Orthorhombic VNBr from first principles

This crystal was modelled from NbNBr (Cmmm; itself made from NbO2 by substitution) by replacing Nb by V.

We optimised the atoms and lattice with plane-wave PBE in VASP, keeping the symmetry. For comparison we relaxed it with the machine-learned potential PET-OMat-S.

Computing times, on virtual CPUs of a shared server
Method | k-points | One run
PBE (VASP) | 6×6×11 | 2.8 min on 2 CPUs
PET-OMat-S | n/a | under 1 s on 1 CPU
One run is the wall time to compute the 6-atom cell from scratch, at fixed geometry with those k-points, plus any analysis of its bands, orbitals and charges, which differs between methods.

A machine-learned potential finds that this structure, once disturbed, distorts and gains at least 212 meV per atom. The density of states is a broadened average over interpolated bands, and can be 20% or more from the value at the Fermi level itself. The formation energy's elemental references include the Br2 molecule. Bulk VNBr was computed with parallel spins. At its relaxed geometry under PBE, one antiparallel start ends about 40 meV per magnetic atom higher, and no other order was tried.

The crystal is orthorhombic (Cmmm). Its primitive cell in POSCAR format:
VNBr
1.0
3.1871 -4.6904 0
3.1871 4.6904 0
0 0 3.0699
N Br V
2 2 2
Direct
0.7979 0.7979 0.5
0.2021 0.2021 0.5
0.2866 0.7134 0
0.7134 0.2866 0
0.5 0.5 0.5
0 0 0

Property | PBE | PET-OMat-S
Formation energy (eV/atom) | −0.375 | −0.395
Spin moment per atom (μB) | 0.19 | n/a
Volume per atom (Å³) | 15.30 | 15.16
Bulk modulus (GPa) | n/a | 108
Density of states at E_F (states/eV per atom) | 0.42 | n/a

It has no band gap in PBE, and the states at the Fermi level are mainly V d.

At 0 K, PET-OMat-S finds it unstable, with imaginary vibration at the zone centre (down to 455i cm⁻¹).